Relaxed structures: CaRuBi2O8

One point defect at a time was put into CaRuBi2O8: O vacancy (site 1 of 3); Bi vacancy; Ca-on-Bi antisite. The perfect cell has 24 atoms. Its lattice was held, and the atoms relaxed.

CaRuBi2O8 (P2/m), relaxed in PBEsol (our DFT code):
{"group": "P2/m", "cell": {"a": 4.904, "b": 6.739, "c": 4.965, "beta": 91.17}, "sites": [["Bi", "2l", 0.5, 0.2521, 0.5], ["Ca", "1a", 0, 0, 0], ["O", "2m", 0.2951, 0, 0.6628], ["O", "2n", 0.2362, 0.5, 0.7064], ["O", "4o", 0.2104, 0.2891, 0.1615], ["Ru", "1b", 0, 0.5, 0]]}

CaRuBi2O8 (P2/m), relaxed in SOGGA (VASP):
{"group": "P2/m", "cell": {"a": 4.888, "b": 6.724, "c": 4.955, "beta": 91.18}, "sites": [["Bi", "2l", 0.5, 0.2528, 0.5], ["Ca", "1a", 0, 0, 0], ["O", "2m", 0.2931, 0, 0.6602], ["O", "2n", 0.2346, 0.5, 0.7031], ["O", "4o", 0.213, 0.2893, 0.1595], ["Ru", "1b", 0, 0.5, 0]]}

A neutral O vacancy (site 1 of 3) in CaRuBi2O8 (P2/m), 24-atom cell, relaxed in PBEsol (our DFT code):
23
Lattice="-4.8073 0 -4.9595 5.0016 0 -4.9677 -4.9045 -6.7392 0.0041" pbc="T T T"
O -3.664 -4.379 -8.986
Bi -1.993 -1.647 -7.905
O -0.496 0 -7.792
Bi -2.247 -4.86 -7.055
O -2.838 0 -6.588
O -3.839 -3.184 -6.528
O -6.179 -4.423 -5.886
O -1.274 -2.317 -5.89
O -0.93 -4.993 -5.311
Ca -0.738 0 -5.239
Ru -4.763 -3.49 -5.019
Ru 0.142 -3.25 -5.023
O -3.896 -5.11 -4.76
O 1.008 -1.629 -4.764
Ca -4.247 0 -4.793
O -3.761 -2.36 -4.022
O -1.008 -3.025 -3.354
O -5.913 -3.714 -3.35
O -2.064 0 -3.229
Bi -2.09 -5.092 -2.942
Bi -2.344 -1.879 -2.091
O -3.936 -3.555 -1.564
O -1.027 -1.747 -0.348

A neutral O vacancy (site 1 of 3) in CaRuBi2O8 (P2/m), 24-atom cell, relaxed in SOGGA (VASP):
23
Lattice="-4.7913 0 -4.95 4.9856 0 -4.9588 -4.8884 -6.7239 0.0044" pbc="T T T"
O -3.61 -4.352 -8.962
Bi -1.997 -1.648 -7.906
O -0.499 0 -7.771
Bi -2.257 -4.836 -7.03
O -2.852 0 -6.605
O -3.833 -3.159 -6.519
O -6.163 -4.406 -5.886
O -1.275 -2.318 -5.89
O -0.927 -4.977 -5.272
Ca -0.738 0 -5.236
Ru -4.754 -3.476 -5.003
Ru 0.134 -3.248 -5.007
O -3.872 -5.101 -4.769
O 1.016 -1.623 -4.774
Ca -4.218 0 -4.77
O -3.707 -2.372 -4.008
O -0.986 -3.01 -3.351
O -5.875 -3.714 -3.346
O -2.086 0 -3.21
Bi -2.094 -5.076 -2.952
Bi -2.354 -1.888 -2.076
O -3.93 -3.565 -1.564
O -1.024 -1.747 -0.318

A neutral O vacancy (site 1 of 3) in CaRuBi2O8 (P2/m), 24-atom cell, relaxed in r2SCAN (our DFT code):
23
Lattice="-4.801 0 -4.9031 5.0029 0 -4.9188 -4.9019 -6.7662 0.0079" pbc="T T T"
O -3.739 -4.428 -8.869
O -0.941 -3.746 -8.196
Bi -1.952 -1.649 -7.823
O -0.459 0 -7.685
Bi -2.252 -4.902 -6.991
O -3.798 -3.202 -6.456
O -2.821 0 -6.532
O -6.164 -4.447 -5.788
O -1.262 -2.319 -5.796
O -0.941 -5.026 -5.292
Ca -0.7 0 -5.166
Ru -4.743 -3.515 -4.975
Ru 0.159 -3.251 -4.983
Ca -4.251 0 -4.773
O -3.874 -5.13 -4.708
O 1.027 -1.636 -4.716
O -3.84 -2.338 -3.958
O -1.042 -3.021 -3.285
O -2.038 0 -3.208
Bi -2.053 -5.118 -2.912
Bi -2.353 -1.864 -2.08
O -3.899 -3.564 -1.545
O -1.042 -1.741 -0.381

A neutral Bi vacancy in CaRuBi2O8 (P2/m), 24-atom cell, relaxed in PBEsol (our DFT code):
23
Lattice="-4.8073 0 -4.9595 5.0016 0 -4.9677 -4.9045 -6.7392 0.0041" pbc="T T T"
O -3.75 -4.621 -9.026
O -0.605 -3.038 -8.403
Bi -2.307 -1.696 -7.443
O 1.086 -0.398 -6.966
O -4.008 -3.038 -6.484
O -7.963 -6.63 -6.365
O -0.863 -4.621 -5.861
O -5.826 -4.786 -5.721
O -0.872 -2.025 -5.696
Ru 0.097 -3.474 -4.964
Ru -4.807 -3.384 -4.96
Ca -4.807 -0.091 -4.96
Ca 0.097 -0.022 -4.964
O -3.48 -1.983 -4.349
O -3.788 -4.786 -4.198
O 1.067 -2.025 -4.231
O -1.652 -6.63 -3.554
O -1.221 -3.418 -3.413
O -0.892 -0.398 -2.961
Bi -2.404 -4.995 -2.48
Bi -2.404 -1.627 -2.48
O -3.586 -3.418 -1.546
O -1.327 -1.983 -0.61

A neutral Bi vacancy in CaRuBi2O8 (P2/m), 24-atom cell, relaxed in SOGGA (VASP):
23
Lattice="-4.7913 0 -4.95 4.9856 0 -4.9588 -4.8884 -6.7239 0.0044" pbc="T T T"
O -3.726 -4.62 -9.014
O -0.588 -3.014 -8.372
Bi -2.298 -1.701 -7.429
O 1.058 -0.402 -6.985
O -4.009 -3.014 -6.487
O -7.899 -6.622 -6.324
O -0.871 -4.62 -5.845
O -5.806 -4.766 -5.709
O -0.874 -2.024 -5.684
Ru 0.097 -3.47 -4.954
Ca 0.097 -0.02 -4.954
Ru -4.791 -3.363 -4.95
Ca -4.791 -0.085 -4.95
O -3.45 -1.984 -4.355
O -3.776 -4.766 -4.191
O 1.068 -2.024 -4.225
O -1.684 -6.622 -3.576
O -1.208 -3.411 -3.402
O -0.864 -0.402 -2.924
Bi -2.396 -4.986 -2.475
Bi -2.396 -1.623 -2.475
O -3.583 -3.411 -1.548
O -1.342 -1.984 -0.594

A neutral Bi vacancy in CaRuBi2O8 (P2/m), 24-atom cell, relaxed in r2SCAN (our DFT code):
23
Lattice="-4.801 0 -4.9031 5.0029 0 -4.9188 -4.9019 -6.7662 0.0079" pbc="T T T"
O -3.744 -4.627 -8.908
O -0.594 -3.054 -8.308
Bi -2.3 -1.688 -7.363
O 1.091 -0.398 -6.917
O -4.005 -3.054 -6.417
O -7.943 -6.643 -6.289
O -0.855 -4.627 -5.817
O -5.829 -4.815 -5.666
O -0.876 -2.039 -5.629
Ru 0.101 -3.494 -4.911
Ru -4.801 -3.409 -4.903
Ca -4.801 -0.102 -4.903
Ca 0.101 -0.017 -4.911
O -3.465 -1.994 -4.296
O 1.078 -2.039 -4.193
O -3.773 -4.815 -4.141
O -1.659 -6.643 -3.518
O -1.234 -3.441 -3.365
O -0.889 -0.398 -2.905
Bi -2.4 -5.01 -2.452
Bi -2.4 -1.627 -2.452
O -3.567 -3.441 -1.538
O -1.336 -1.994 -0.607

A neutral Ca-on-Bi antisite in CaRuBi2O8 (P2/m), 24-atom cell, relaxed in PBEsol (our DFT code):
24
Lattice="-4.8073 0 -4.9595 5.0016 0 -4.9677 -4.9045 -6.7392 0.0041" pbc="T T T"
O -3.763 -4.625 -9.059
Ca -2.306 -5.141 -7.443
Bi -2.306 -1.67 -7.443
O 1.461 -0.201 -6.689
O -3.627 -3.489 -6.287
O -5.834 -4.825 -5.849
O -0.85 -4.625 -5.828
O -0.898 -1.962 -5.725
Ca -4.807 -6.696 -4.96
Ca 0.097 -6.66 -4.964
Ru 0.097 -3.356 -4.964
Ru -4.807 -3.299 -4.96
O 1.092 -1.962 -4.202
O -3.78 -4.825 -4.07
O -3.835 -1.889 -4.122
O -5.988 -3.489 -3.632
O -1.223 -3.364 -3.455
O -1.484 -6.689 -3.404
O -1.267 -0.201 -3.238
Bi -2.404 -5.006 -2.48
Bi -2.404 -1.694 -2.48
O -3.323 -6.689 -1.556
O -3.584 -3.364 -1.505
O -0.972 -1.889 -0.837

A neutral Ca-on-Bi antisite in CaRuBi2O8 (P2/m), 24-atom cell, relaxed in SOGGA (VASP):
24
Lattice="-4.7913 0 -4.95 4.9856 0 -4.9588 -4.8884 -6.7239 0.0044" pbc="T T T"
O -3.738 -4.616 -9.053
Ca -2.298 -5.13 -7.429
Bi -2.298 -1.678 -7.429
O 1.428 -0.203 -6.708
O -3.621 -3.467 -6.296
O -5.822 -4.806 -5.823
O -0.859 -4.616 -5.806
O -0.911 -1.957 -5.701
Ca 0.097 -6.647 -4.954
Ru 0.097 -3.348 -4.954
Ca -4.791 -6.683 -4.95
Ru -4.791 -3.295 -4.95
O 1.105 -1.957 -4.208
O -3.761 -4.806 -4.077
O -3.805 -1.89 -4.127
O -5.961 -3.467 -3.604
O -1.488 -6.675 -3.404
O -1.202 -3.356 -3.435
O -1.234 -0.203 -3.201
Bi -2.396 -4.996 -2.475
Bi -2.396 -1.693 -2.475
O -3.304 -6.675 -1.546
O -3.589 -3.356 -1.515
O -0.986 -1.89 -0.823

A neutral Ca-on-Bi antisite in CaRuBi2O8 (P2/m), 24-atom cell, relaxed in r2SCAN (our DFT code):
24
Lattice="-4.801 0 -4.9031 5.0029 0 -4.9188 -4.9019 -6.7662 0.0079" pbc="T T T"
O -3.755 -4.621 -8.961
Ca -2.3 -5.175 -7.363
Bi -2.3 -1.636 -7.363
O 1.439 -0.224 -6.66
O -3.681 -3.551 -6.234
O -5.89 -4.872 -5.769
O -0.844 -4.621 -5.764
O -0.931 -1.965 -5.627
Ca -4.801 -6.714 -4.903
Ca 0.101 -6.678 -4.911
Ru 0.101 -3.351 -4.911
Ru -4.801 -3.296 -4.903
O 1.133 -1.965 -4.195
O -3.798 -1.883 -4.102
O -3.712 -4.872 -4.037
O -5.921 -3.551 -3.572
O -1.223 -3.369 -3.374
O -1.464 -6.705 -3.343
O -1.237 -0.224 -3.162
Bi -2.4 -5.021 -2.452
Bi -2.4 -1.707 -2.452
O -3.337 -6.705 -1.56
O -3.578 -3.369 -1.529
O -1.003 -1.883 -0.801
